Monoclinic Pb3NiTa2O9 from first principles

The starting structure is that of MgPb3Nb2O9 (Cm), with Mg replaced by Ni, and Nb replaced by Ta.

Method
VASP relaxed the atoms and the lattice in PBE+U, with PBE PAW potentials (O, Ni_pv, Ta_pv, Pb_d), a 520 eV cutoff, Gaussian smearing of 0.05 eV, U = 6.2 eV on Ni d and 4×4×6 k-points along the computed cell's own vectors. r2SCAN was run once at that geometry, with no U, from the same starting spins. The spins are collinear and spin–orbit coupling is left out, so no moment has an orbital part. An atom's moment is the part within a sphere round it, so the atoms' moments needn't add up to the cell's. In a test, such moments on V to Ni lay typically 0.2 to 0.4 μB from measured ordered moments.

Computing times, on virtual CPUs of a shared Intel Xeon server
Method | k-points | Work | Runs | Total CPU time
PBE+U (VASP) | 4×4×6 | 1 cell of 15 atoms, relaxed | 3 | 42 min
r2SCAN (VASP) | 4×4×6 | 1 cell of 15 atoms, fixed geometry | 1 | 59 min
A total includes any relaxation, mostly from another method's geometry, and further runs for band edges, spin states, other properties or references, whose cells and meshes can differ.

The PBE+U formation energy is against the pure elements, each relaxed by the same method but with no U on Ni. It includes the fitted corrections of Wang et al. (2021) that the Materials Project uses: −0.687 eV for each O and −2.541 eV for each Ni. In a test on known compounds, such values lay typically 0.05 eV per atom from measured enthalpies, and over 0.18 in one case of ten. It doesn't show whether the crystal is stable against other compounds.

Structure
The crystal is monoclinic, Cm (No. 8), with a = 5.768 Å, b = 17.354 Å, c = 4.102 Å, β = 90.5°. These and the sites are of the conventional cell, and the computed one has 15 atoms.

Element | Site | Position | Spin moment in PBE+U (μB) | Spin moment in r2SCAN (μB)
O | 4b | 0.2502, 0.0924, 0.4923 | 0.02 | 0.04
O | 4b | 0.2653, 0.4137, 0.4818 | 0.02 | 0.04
O | 4b | 0.2394, 0.2532, 0.4879 | 0.00 | 0.00
O | 4b | 1/2, 0.3311, 0.9984 | 0.00 | 0.00
O | 2a | 0.5241, 0, 0.0096 | 0.05 | 0.09
Ni | 2a | 0.4881, 0, 0.5169 | 1.80 | 1.70
Ta | 4b | 0.4987, 0.3300, 0.5333 | 0.02 | 0.02
Pb | 4b | 0.4857, 0.1415, 0.0517 | 0.00 | 0.00
Pb | 2a | 0.9441, 0, 0.0813 | 0.00 | 0.00

Results
Net spin moment of the 15-atom cell: PBE+U gives 2.00 μB, r2SCAN gives 2.00 μB
Formation energy: PBE+U gives −2.355 eV/atom
Volume: PBE+U gives 13.69 Å³ per atom

In PBE+U the state given has parallel spins, and a gap at the computed k-points. Its spins started with sizes of 3 μB on Ni. The crystal was relaxed from a start with parallel spins. No other order was tried, so the true one is left open. The relaxation kept the symmetry of the atoms and their starting spins. Any distortions of under 0.02 Å were then averaged out.